Relaxed structures: Ca2GeO4

In Ca2GeO4, every Ca atom was replaced by Mg or Pb. Each began in the structure of Ca2GeO4, and the atoms and the lattice relaxed within its symmetry.

Ca2GeO4 (I4/mmm), unstable to distortion according to a learned potential, relaxed in MS0 (VASP):
{"group": "I4/mmm", "cell": {"a": 3.742, "c": 11.748}, "sites": [["Ca", "4e", 0, 0, 0.3549], ["Ge", "2a", 0, 0, 0], ["O", "4c", 0, 0.5, 0], ["O", "4e", 0, 0, 0.1603]]}

Mg2GeO4 (I4/mmm), unstable to distortion according to a learned potential, relaxed in PBEsol (VASP):
{"group": "I4/mmm", "cell": {"a": 3.685, "c": 10.658}, "sites": [["Ge", "2a", 0, 0, 0], ["Mg", "4e", 0, 0, 0.3522], ["O", "4c", 0, 0.5, 0], ["O", "4e", 0, 0, 0.173]]}

Mg2GeO4 (I4/mmm), unstable to distortion according to a learned potential, relaxed in r2SCAN (VASP):
{"group": "I4/mmm", "cell": {"a": 3.675, "c": 10.635}, "sites": [["Ge", "2a", 0, 0, 0], ["Mg", "4e", 0, 0, 0.3521], ["O", "4c", 0, 0.5, 0], ["O", "4e", 0, 0, 0.1731]]}

Mg2GeO4 (I4/mmm), unstable to distortion according to a learned potential, relaxed in LDA (GPAW):
{"group": "I4/mmm", "cell": {"a": 3.665, "c": 10.556}, "sites": [["Ge", "2a", 0, 0, 0], ["Mg", "4e", 0, 0, 0.3527], ["O", "4c", 0, 0.5, 0], ["O", "4e", 0, 0, 0.1738]]}

Mg2GeO4 (I4/mmm), unstable to distortion according to a learned potential, relaxed in MS0 (VASP):
{"group": "I4/mmm", "cell": {"a": 3.673, "c": 10.556}, "sites": [["Ge", "2a", 0, 0, 0], ["Mg", "4e", 0, 0, 0.3528], ["O", "4c", 0, 0.5, 0], ["O", "4e", 0, 0, 0.1728]]}

Pb2GeO4 (I4/mmm), unstable to distortion according to a learned potential, relaxed in PBEsol (VASP):
{"group": "I4/mmm", "cell": {"a": 3.859, "c": 12.666}, "sites": [["Ge", "2a", 0, 0, 0], ["O", "4c", 0, 0.5, 0], ["O", "4e", 0, 0, 0.1486], ["Pb", "4e", 0, 0, 0.3541]]}

Pb2GeO4 (I4/mmm), unstable to distortion according to a learned potential, relaxed in LDA (GPAW):
{"group": "I4/mmm", "cell": {"a": 3.818, "c": 12.523}, "sites": [["Ge", "2a", 0, 0, 0], ["O", "4c", 0, 0.5, 0], ["O", "4e", 0, 0, 0.1498], ["Pb", "4e", 0, 0, 0.3534]]}

Pb2GeO4 (I4/mmm), unstable to distortion according to a learned potential, relaxed in MS0 (VASP):
{"group": "I4/mmm", "cell": {"a": 3.871, "c": 12.775}, "sites": [["Ge", "2a", 0, 0, 0], ["O", "4c", 0, 0.5, 0], ["O", "4e", 0, 0, 0.1454], ["Pb", "4e", 0, 0, 0.3556]]}

Pb2GeO4 (I4/mmm), held on the lattice of Ca2GeO4, relaxed in HSE06 (VASP):
{"group": "I4/mmm", "cell": {"a": 3.733, "c": 11.722}, "sites": [["Ge", "2a", 0, 0, 0], ["O", "4c", 0, 0.5, 0], ["O", "4e", 0, 0, 0.1541], ["Pb", "4e", 0, 0, 0.3514]]}

Pb2GeO4 (I4/mmm), held on the lattice of Ca2GeO4, relaxed in PBEsol (VASP):
{"group": "I4/mmm", "cell": {"a": 3.739, "c": 11.663}, "sites": [["Ge", "2a", 0, 0, 0], ["O", "4c", 0, 0.5, 0], ["O", "4e", 0, 0, 0.1556], ["Pb", "4e", 0, 0, 0.3516]]}

Pb2GeO4 (I4/mmm), held on the lattice of Ca2GeO4, relaxed in r2SCAN (VASP):
{"group": "I4/mmm", "cell": {"a": 3.736, "c": 11.752}, "sites": [["Ge", "2a", 0, 0, 0], ["O", "4c", 0, 0.5, 0], ["O", "4e", 0, 0, 0.1543], ["Pb", "4e", 0, 0, 0.3511]]}

Pb2GeO4 (I4/mmm), held on the lattice of Ca2GeO4, relaxed in LDA (GPAW):
{"group": "I4/mmm", "cell": {"a": 3.706, "c": 11.547}, "sites": [["Ge", "2a", 0, 0, 0], ["O", "4c", 0, 0.5, 0], ["O", "4e", 0, 0, 0.1568], ["Pb", "4e", 0, 0, 0.3516]]}

Pb2GeO4 (I4/mmm), held on the lattice of Ca2GeO4, relaxed in MS0 (VASP):
{"group": "I4/mmm", "cell": {"a": 3.742, "c": 11.747}, "sites": [["Ge", "2a", 0, 0, 0], ["O", "4c", 0, 0.5, 0], ["O", "4e", 0, 0, 0.1537], ["Pb", "4e", 0, 0, 0.3513]]}
